Relaxed structures: ScCu3In2O6

In ScCu3In2O6, one O atom in 18 (site 1 of 2) was replaced by N or Cl. All runs used one cell of 36 atoms, in which the atoms and the lattice relaxed.

N substituting for O (site 1 of 2) in ScCu3In2O6 (C2/m), 1 in 18, spin-polarized, relaxed in PBEsol:
36
Lattice="-0.9286 -4.9335 -5.7496 -0.9458 4.905 -5.722 7.5695 -0.0292 -5.7478" pbc="T T T"
Sc 4.749 -0.05 -14.366
O 3.791 -1.607 -13.298
O 0.93 -0.062 -13.287
O 3.817 1.554 -13.282
Cu 6.621 -3.347 -11.496
Cu 3.776 -1.597 -11.487
Cu 0.947 -0.075 -11.47
Cu 6.591 -0.051 -11.49
Cu 3.828 1.55 -11.465
Cu 6.617 3.336 -11.488
O 6.599 -3.34 -9.669
O 3.776 -1.637 -9.676
O 0.973 -0.064 -9.652
O 6.656 -0.065 -9.69
O 6.576 3.333 -9.685
O 3.818 1.573 -9.648
In 2.851 -3.312 -8.608
In 5.685 -1.671 -8.611
Sc 2.849 -0.035 -8.646
In 0.009 1.614 -8.615
In 2.843 3.248 -8.615
In -0.004 -1.695 -8.544
In 5.718 1.612 -8.536
O 1.973 -1.615 -7.559
O 4.656 -0.063 -7.557
O -0.995 0.02 -7.55
O 1.931 1.554 -7.572
O -0.906 3.285 -7.553
N -0.901 -3.344 -7.528
Cu 1.952 1.543 -5.756
Cu 1.953 -1.609 -5.747
Cu 4.688 -0.035 -5.746
O 1.91 1.578 -3.951
O 1.891 -1.632 -3.938
O 4.768 -0.001 -3.937
Sc 0.931 0.024 -2.855

Cl substituting for O (site 1 of 2) in ScCu3In2O6 (C2/m), 1 in 18, relaxed in PBEsol:
36
Lattice="-0.9105 -4.9118 -5.6882 -0.9006 5.0522 -5.8107 7.6975 0.0788 -5.8247" pbc="T T T"
Sc 4.922 0.217 -14.259
O 1.041 0.2 -13.43
O 3.928 1.835 -13.378
O 3.991 -1.449 -13.347
Cu 1.181 0.192 -11.613
Cu 3.827 1.731 -11.576
Cu 3.902 -1.419 -11.525
Cu 6.112 -4.076 -11.129
O 1.142 0.208 -9.792
O 3.828 1.737 -9.76
O 6.746 3.474 -9.793
O 3.897 -1.488 -9.707
O 6.848 0.177 -9.738
O 6.714 -3.257 -9.537
In 0.142 -1.417 -8.843
In 5.752 1.8 -8.819
In 2.947 -3.19 -8.67
Sc 2.963 0.129 -8.676
In 0.089 1.79 -8.666
In 2.968 3.442 -8.691
In 5.825 -1.519 -8.63
O 2.021 -1.457 -7.669
O -0.843 0.105 -7.574
O 4.823 0.159 -7.638
O 2.022 1.746 -7.642
O -0.784 3.537 -7.645
Cl -0.715 -3.167 -7.043
Cu 2.043 -1.433 -5.843
Cu 4.774 0.047 -5.804
Cu 1.926 1.616 -5.825
Cu -0.901 3.46 -5.812
Cu -0.791 0.164 -5.749
O 1.961 -1.618 -4.024
O 4.863 0.029 -3.973
O 1.876 1.665 -3.994
Sc 1.07 -0.065 -3.099
